Monoclinic Cd2InGa3S8 from first principles

This crystal was modelled from CdIn2Te4 (I-4) by replacing Te by S, then rearranging the Cd and In atoms into a pattern of space group Ama2, then replacing 75% of the In by Ga in an ordered pattern.

Structure relaxed by r2SCAN in the program VASP. Also run on that structure: the hybrid PBE0 (VASP). Relaxed separately: PBEsol (GPAW).

Computing times, on virtual CPUs of a shared Intel Xeon server
Method | k-points | One run
r2SCAN (VASP) | 3×4×4 | not given
r2SCAN (GPAW) | 3×4×4 | 7.7 min on 2 CPUs
PBEsol (GPAW) | 3×4×4 | 3.3 min on 2 CPUs
r2SCAN+D3(BJ) (GPAW) | 3×4×4 | 6.6 min on 2 CPUs
PBE0 (VASP) | 2×2×2 | not given
One run is the wall time to compute the 14-atom cell from scratch, at fixed geometry with those k-points, plus any analysis of its bands, orbitals and charges, which differs between methods.

The formation energy's elemental references include the S8 molecule.

data_Cd2InGa3S8
_symmetry_space_group_name_H-M 'C2'
_symmetry_Int_Tables_number 5
_cell_length_a 7.985
_cell_length_b 10.493
_cell_length_c 7.969
_cell_angle_alpha 90
_cell_angle_beta 90.02
_cell_angle_gamma 90
loop_
_atom_site_label
_atom_site_fract_x
_atom_site_fract_y
_atom_site_fract_z
Cd1 0 0.9918 0
Ga1 0 0.5068 0.5
In1 0 0.5104 0
Cd2 0 0.9933 0.5
Ga2 0.2674 0.2506 0.2574
S1 0.0173 0.3723 0.2646
S2 0.0112 0.8516 0.2506
S3 0.2468 0.1441 0.008
S4 0.2643 0.1302 0.4969

Band gap (eV): r2SCAN gives 1.53, PBE0 gives 2.86, PBEsol gives 1.04
Formation energy (eV/atom): r2SCAN gives −0.796, PBEsol gives −0.651
Volume per atom (Å³): r2SCAN gives 23.84, PBEsol gives 23.23
Harmonic-mean electron mass (m_e): r2SCAN gives 0.242, PBEsol gives 0.205

In r2SCAN the gap is direct in this ordered cell; the valence edge is mainly S p; the conduction edge is mainly In s, S s and Ga s.

At 0 K, the machine-learned potential PET-MAD-S 1.6 finds no imaginary vibration in a supercell of 56 atoms. Its r2SCAN energy of mixing from CdIn2S4 and CdGa2S4 in the Ama2 structure is −14 meV/atom.